AuGeAs (P3m1)

AuGeAs was derived from AuSnAs (P3m1) by replacing Sn by Ge.

How was it computed?
The geometry is from r2SCAN (our DFT code, 500 eV cutoff) under symmetry constraints. Values from the hybrid HSE06 (our DFT code) and PBEsol (our DFT code) follow a separate relaxation.

Computing times, on virtual CPUs of a shared AMD EPYC server
Method | k-points | One run
r2SCAN (our DFT code) | 12×12×8 | 65 s on 1 CPU
PBEsol (our DFT code) | 12×12×8 | 36 s on 1 CPU
r2SCAN+rVV10 (VASP) | 12×12×8 | not given
HSE06 (our DFT code) | 10×10×7 | 74 s on 4 CPUs
RPA@r2SCAN (VASP) | n/a | not given
One run is the wall time to compute the 3-atom cell from scratch, at fixed geometry with those k-points, plus any analysis of its bands, orbitals and charges, which differs between methods. The RPA's time for a cell covers about twenty starts of its program, on the primitive cell and several k-meshes, which count as one run.

The Fermi velocity is from interpolated bands, which at times puts it 10 to 20% too low. HSE06 tends to make a metal's bands too wide and its moments too large, so a GGA is often nearer to measurement. The density of states is a broadened average over interpolated bands, and can be 20% or more from the value at the Fermi level itself.

Where are the atoms?
data_AuGeAs
_symmetry_space_group_name_H-M 'P3m1'
_symmetry_Int_Tables_number 156
_cell_length_a 3.75
_cell_length_b 3.75
_cell_length_c 4.718
_cell_angle_alpha 90
_cell_angle_beta 90
_cell_angle_gamma 120
loop_
_atom_site_label
_atom_site_fract_x
_atom_site_fract_y
_atom_site_fract_z
As1 0.6667 0.3333 0.6709
Ge1 0.3333 0.6667 0.3621
Au1 0 0 0.0244

What does the calculation predict?
Property | r2SCAN | HSE06 | PBEsol
Formation energy (eV/atom) | 0.131 | 0.162 | 0.059
Volume per atom (Å³) | 19.16 | 19.17 | 18.73
Bulk modulus (GPa) | n/a | 92 | 98
Density of states at E_F (states/eV per atom) | 0.42 | 0.36 | 0.43
Highest phonon at Γ (cm⁻¹) | 149 | n/a | 153
Mean Fermi velocity (10⁵ m/s) | 10.4 | 11.3 | 10.1

It has no band gap in r2SCAN, and the states at the Fermi level are mainly As p and Ge p. It has none in HSE06 either. TM in the program VASP has no result, as its relaxation didn't settle in 14 steps.

What is known of its stability?
At 0 K, r2SCAN finds no imaginary vibration at the zone centre. In r2SCAN it is unstable against its elements. The RPA's numerical error is about 5 meV per atom in a crystal with a clear gap and 15 in one without, or at times three times that, so it doesn't resolve smaller differences. In RPA@r2SCAN (VASP), at the r2SCAN geometry, this crystal's formation energy from the elements is 0.186 eV/atom.